Crystal record: LiAlVO4 (Imma)

The starting structure is Materials Project mp-753631.

VASP relaxed the atoms and the lattice in PBE+U, with PBE PAW potentials (Li_sv, O, Al, V_pv), a 520 eV cutoff, Gaussian smearing of 0.05 eV, U = 3.25 eV on V d and 5×5×5 k-points along the computed cell's own vectors. r2SCAN was run once at that geometry, with no U, from the same starting spins. The spins are collinear and spin–orbit coupling is left out, so no moment has an orbital part. An atom's moment is the part within a sphere round it, so the atoms' moments needn't add up to the cell's. In a test, such moments on V to Ni lay typically 0.2 to 0.4 μB from measured ordered moments. In a test, a search of spin orders like the one below ended with antiparallel spins for three in four known antiferromagnets, and with parallel ones for seven in eight ferromagnets.

Computing times, on virtual CPUs of a shared Intel Xeon server
Method | k-points | Work | Runs | Total CPU time
PBE+U (VASP) | 5×5×5 | 1 cell of 14 atoms, relaxed | 7 | 2.1 h
r2SCAN (VASP) | 5×5×5 | 1 cell of 14 atoms, fixed geometry | 1 | 16 min
A total includes any relaxation, mostly from another method's geometry, and further runs for band edges, spin states, other properties or references, whose cells and meshes can differ.

The PBE+U formation energy is against the pure elements, each relaxed by the same method but with no U on V. It includes the fitted corrections of Wang et al. (2021) that the Materials Project uses: −0.687 eV for each O and −1.700 eV for each V. In a test on known compounds, such values lay typically 0.05 eV per atom from measured enthalpies, and over 0.18 in one case of ten. It doesn't show whether the crystal is stable against other compounds.

Property | Method and value
Net spin moment of the 14-atom cell | PBE+U gives 0.00 μB, r2SCAN gives 0.00 μB
Formation energy | PBE+U gives −2.819 eV/atom
Volume | PBE+U gives 9.97 Å³ per atom

In PBE+U the state given has antiparallel spins that cancel, and a gap at the computed k-points. Its spins started with sizes of 3 μB on V. The crystal was first relaxed from a start with parallel spins, and two other patterns of signs were then tried at that geometry. The lower lay 8 meV per atom of V below the first state, so it was relaxed in its turn and is the one given. The first had parallel spins, with a net moment of 2.00 μB for this cell. So small a difference leaves the true order open. The relaxation kept the symmetry of the atoms and their starting spins. Any distortions of under 0.02 Å were then averaged out. The crystal started in the space group Imm2 and ended in Imma. That change may belong to this one state at 0 K, and need not be seen in a sample.

The crystal is orthorhombic (Imma). Its 14-atom cell in POSCAR format:
LiAlVO4
1.0
-2.8925 2.9521 4.0851
2.8925 -2.9521 4.0851
2.8925 2.9521 -4.0851
Li O Al V
2 8 2 2
Direct
0.1289 0.1289 0
0.3711 0.8711 0.5
0.517 0.7353 0.7817
0.5464 0.2647 0.2817
0.9536 0.7353 0.2183
0.983 0.2647 0.7183
0.9847 0.7145 0.7299
0.9847 0.2548 0.2701
0.5153 0.7452 0.2299
0.5153 0.2855 0.7701
0.75 0 0.25
0.75 0.5 0.75
0.25 0.5 0.75
0.75 0.5 0.25

Spin moments in μB, in the same order of atoms:
PBE+U: 0.00 0.00 −0.02 0.02 0.02 −0.02 0.00 0.00 0.00 0.00 0.00 0.00 0.98 −0.98
r2SCAN: 0.00 0.00 −0.02 0.02 0.02 −0.02 0.00 0.00 0.00 0.00 0.00 0.00 0.94 −0.94